Relaxed structures: SiSn

In SiSn, every Sn atom was replaced by C or Ge. Each began in the structure of SiSn, and the atoms and the lattice relaxed within its symmetry.

SiSn (Cm), relaxed in PBE (Quantum ESPRESSO):
{"group": "Cm", "cell": {"a": 14.139, "b": 4.239, "c": 6.07, "beta": 114.94}, "sites": [["Si", "2a", 0.1699, 0.5, 0.14], ["Si", "2a", 0.1776, 0, 0.9417], ["Si", "2a", 0.3208, 0, 0.8375], ["Sn", "2a", 0.0013, 0.5, 0.2189], ["Sn", "2a", 0.0105, 0, 0.5286], ["Sn", "2a", 0.3199, 0.5, 0.5833]]}

SiSn (Cm), relaxed in AM05 (VASP):
{"group": "Cm", "cell": {"a": 14.024, "b": 4.205, "c": 6.017, "beta": 114.93}, "sites": [["Si", "2a", 0.1698, 0.5, 0.1399], ["Si", "2a", 0.1773, 0, 0.9416], ["Si", "2a", 0.3211, 0, 0.8376], ["Sn", "2a", 0.0013, 0.5, 0.22], ["Sn", "2a", 0.0102, 0, 0.528], ["Sn", "2a", 0.3203, 0.5, 0.583]]}

SiSn (Cm), relaxed in LDA (CP2K):
{"group": "Cm", "cell": {"a": 13.8, "b": 4.149, "c": 5.909, "beta": 114.93}, "sites": [["Si", "2a", 0.1695, 0.5, 0.142], ["Si", "2a", 0.1765, 0, 0.9397], ["Si", "2a", 0.322, 0, 0.837], ["Sn", "2a", 0.0013, 0.5, 0.2226], ["Sn", "2a", 0.0094, 0, 0.5252], ["Sn", "2a", 0.3212, 0.5, 0.5835]]}

SiC (Cm), relaxed in PBE (Quantum ESPRESSO):
{"group": "Cm", "cell": {"a": 10.967, "b": 2.809, "c": 4.538, "beta": 114.4}, "sites": [["C", "2a", 0.3617, 0.5, 0.1517], ["C", "2a", 0.4751, 0.5, 0.4935], ["C", "2a", 0.4864, 0, 0.6966], ["Si", "2a", 0.148, 0, 0.4627], ["Si", "2a", 0.1688, 0.5, 0.0593], ["Si", "2a", 0.3599, 0, 0.8862]]}

SiC (Cm), relaxed in AM05 (VASP):
{"group": "Cm", "cell": {"a": 10.945, "b": 2.764, "c": 4.516, "beta": 114.31}, "sites": [["C", "2a", 0.3619, 0.5, 0.1543], ["C", "2a", 0.4743, 0.5, 0.4948], ["C", "2a", 0.4861, 0, 0.6955], ["Si", "2a", 0.1478, 0, 0.4657], ["Si", "2a", 0.1694, 0.5, 0.0536], ["Si", "2a", 0.3604, 0, 0.8861]]}

SiC (Cm), relaxed in LDA (CP2K):
{"group": "Cm", "cell": {"a": 10.796, "b": 2.773, "c": 4.488, "beta": 114.41}, "sites": [["C", "2a", 0.3615, 0.5, 0.1513], ["C", "2a", 0.4751, 0.5, 0.4942], ["C", "2a", 0.4865, 0, 0.696], ["Si", "2a", 0.1482, 0, 0.4621], ["Si", "2a", 0.1685, 0.5, 0.06], ["Si", "2a", 0.3601, 0, 0.8864]]}

SiGe (Cm), relaxed in PBE (Quantum ESPRESSO):
{"group": "Cm", "cell": {"a": 13.13, "b": 3.959, "c": 5.601, "beta": 115.22}, "sites": [["Ge", "2a", 0.0004, 0.5, 0.2419], ["Ge", "2a", 0.0028, 0, 0.5069], ["Ge", "2a", 0.3299, 0.5, 0.5841], ["Si", "2a", 0.1673, 0.5, 0.1595], ["Si", "2a", 0.1696, 0, 0.9236], ["Si", "2a", 0.3301, 0, 0.834]]}

SiGe (Cm), relaxed in AM05 (VASP):
{"group": "Cm", "cell": {"a": 13.043, "b": 3.933, "c": 5.564, "beta": 115.21}, "sites": [["Ge", "2a", 0.0004, 0.5, 0.2424], ["Ge", "2a", 0.0027, 0, 0.5067], ["Ge", "2a", 0.33, 0.5, 0.5839], ["Si", "2a", 0.1673, 0.5, 0.1595], ["Si", "2a", 0.1694, 0, 0.9235], ["Si", "2a", 0.3302, 0, 0.834]]}

SiGe (Cm), relaxed in LDA (CP2K):
{"group": "Cm", "cell": {"a": 12.857, "b": 3.878, "c": 5.483, "beta": 115.22}, "sites": [["Ge", "2a", 0.0003, 0.5, 0.244], ["Ge", "2a", 0.0021, 0, 0.5052], ["Ge", "2a", 0.3307, 0.5, 0.5839], ["Si", "2a", 0.1671, 0.5, 0.1611], ["Si", "2a", 0.1689, 0, 0.922], ["Si", "2a", 0.3309, 0, 0.8339]]}

SiGe (Cm), held on the lattice of SiSn, relaxed in PBE (Quantum ESPRESSO):
{"group": "Cm", "cell": {"a": 14.139, "b": 4.24, "c": 6.07, "beta": 114.94}, "sites": [["Ge", "2a", 0.0004, 0.5, 0.2415], ["Ge", "2a", 0.0034, 0, 0.507], ["Ge", "2a", 0.3292, 0.5, 0.5843], ["Si", "2a", 0.1675, 0.5, 0.1589], ["Si", "2a", 0.1701, 0, 0.9234], ["Si", "2a", 0.3294, 0, 0.8349]]}

SiGe (Cm), held on the lattice of SiSn, relaxed in AM05 (VASP):
{"group": "Cm", "cell": {"a": 14.025, "b": 4.205, "c": 6.018, "beta": 114.93}, "sites": [["Ge", "2a", 0.0004, 0.5, 0.2421], ["Ge", "2a", 0.0031, 0, 0.5065], ["Ge", "2a", 0.3295, 0.5, 0.5842], ["Si", "2a", 0.1674, 0.5, 0.1594], ["Si", "2a", 0.1699, 0, 0.923], ["Si", "2a", 0.3297, 0, 0.8348]]}

SiGe (Cm), held on the lattice of SiSn, relaxed in LDA (CP2K):
{"group": "Cm", "cell": {"a": 13.8, "b": 4.15, "c": 5.908, "beta": 114.93}, "sites": [["Ge", "2a", 0.0002, 0.5, 0.2432], ["Ge", "2a", 0.0027, 0, 0.5055], ["Ge", "2a", 0.33, 0.5, 0.5841], ["Si", "2a", 0.1673, 0.5, 0.1606], ["Si", "2a", 0.1694, 0, 0.9222], ["Si", "2a", 0.3303, 0, 0.8345]]}
